Relaxed structures: FeGa2S4

In FeGa2S4, the spins of the Fe atoms were started parallel, alternating in sign from one plane of Fe to the next, or absent. The atoms, the lattice and the sizes of the moments relaxed in each state.

FeGa2S4 (P-3m1), spins ferromagnetic, relaxed in rev-vdW-DF2 (VASP):
{"group": "P-3m1", "cell": {"a": 3.625, "c": 12.224}, "sites": [["Fe", "1a", 0, 0, 0], ["Ga", "2d", "1/3", "2/3", 0.2863], ["S", "2d", "1/3", "2/3", 0.1048], ["S", "2d", "1/3", "2/3", 0.6278]]}

FeGa2S4 (P-3m1), spins ferromagnetic, relaxed in r2SCAN+rVV10 (VASP):
{"group": "P-3m1", "cell": {"a": 3.639, "c": 12.145}, "sites": [["Fe", "1a", 0, 0, 0], ["Ga", "2d", "1/3", "2/3", 0.2874], ["S", "2d", "1/3", "2/3", 0.1066], ["S", "2d", "1/3", "2/3", 0.6293]]}

FeGa2S4 (P-3m1), spins alternating (0001) planes, relaxed in rev-vdW-DF2 (VASP):
{"group": "P-3m1", "cell": {"a": 3.623, "c": 12.222}, "sites": [["Fe", "1a", 0, 0, 0], ["Ga", "2d", "1/3", "2/3", 0.2861], ["S", "2d", "1/3", "2/3", 0.1045], ["S", "2d", "1/3", "2/3", 0.6278]]}

FeGa2S4 (started in P-3m1), spins alternating (10-10) planes, relaxed in rev-vdW-DF2 (VASP):
{"group": "C2/m", "cell": {"a": 6.356, "b": 3.598, "c": 12.142, "beta": 90.11}, "sites": [["Fe", "2a", 0, 0, 0], ["Ga", "4i", 0.1673, 0.5, 0.2857], ["S", "4i", 0.1638, 0.5, 0.628], ["S", "4i", 0.1679, 0.5, 0.1016]]}

FeGa2S4 (started in P-3m1), spins alternating (10-10) planes, relaxed in r2SCAN+rVV10 (VASP):
{"group": "C2/m", "cell": {"a": 6.313, "b": 3.655, "c": 12.097, "beta": 90.78}, "sites": [["Fe", "2a", 0, 0, 0], ["Ga", "4i", 0.1718, 0.5, 0.713], ["S", "4i", 0.1612, 0.5, 0.8946], ["S", "4i", 0.1645, 0.5, 0.3704]]}

FeGa2S4 (P-3m1), no spin, relaxed in rev-vdW-DF2 (VASP):
{"group": "P-3m1", "cell": {"a": 3.574, "c": 11.839}, "sites": [["Fe", "1a", 0, 0, 0], ["Ga", "2d", "1/3", "2/3", 0.2774], ["S", "2d", "1/3", "2/3", 0.0874], ["S", "2d", "1/3", "2/3", 0.6319]]}

FeGa2S4 (P-3m1), no spin, relaxed in r2SCAN+rVV10 (VASP):
{"group": "P-3m1", "cell": {"a": 3.565, "c": 11.848}, "sites": [["Fe", "1a", 0, 0, 0], ["Ga", "2d", "1/3", "2/3", 0.277], ["S", "2d", "1/3", "2/3", 0.09], ["S", "2d", "1/3", "2/3", 0.6344]]}
